Relaxed structures: GaAlO3

The amount of F in GaAlO3 was varied, by putting it in place of one O atom (site 2 of 2) in cells of 20 and 10 atoms. In each cell the atoms and the lattice relaxed.

F substituting for O (site 2 of 2) in GaAlO3 (R32), 8.33% F, relaxed in PBE (VASP):
{"group": "C2", "cell": {"a": 8.617, "b": 5.079, "c": 9.384, "beta": 105.87}, "sites": [["Al", "4c", 0.194, 0.2445, 0.0913], ["Al", "4c", 0.2164, 0.7624, 0.6035], ["F", "2b", 0, 0.6284, 0.5], ["Ga", "4c", 0.0498, 0.7447, 0.1564], ["Ga", "4c", 0.0723, 0.2334, 0.67], ["O", "2a", 0, 0.0664, 0], ["O", "4c", 0.0945, 0.3944, 0.2501], ["O", "4c", 0.1137, 0.8856, 0.7548], ["O", "4c", 0.16, 0.5858, 0.002], ["O", "4c", 0.1685, 0.0907, 0.5079], ["O", "4c", 0.2416, 0.9611, 0.2497]]}

F substituting for O (site 2 of 2) in GaAlO3 (R32), 16.7% F, relaxed in PBE (VASP):
10
Lattice="2.6194 4.5369 0 2.4425 -4.4348 -0.1778 -2.3996 -1.6392 -4.5137" pbc="T T T"
O -1.642 -2.881 -4.526
Ga 0.247 -3.035 -3.894
Al 2.682 -1.589 -3.321
O 1.765 -3.014 -2.517
F 1.615 -0.276 -2.346
O 1.789 3.022 -2.175
Al -0.055 -0.009 -1.37
Ga 2.53 1.696 -0.798
O 3.608 0.137 -0.166
O 0.751 1.301 0
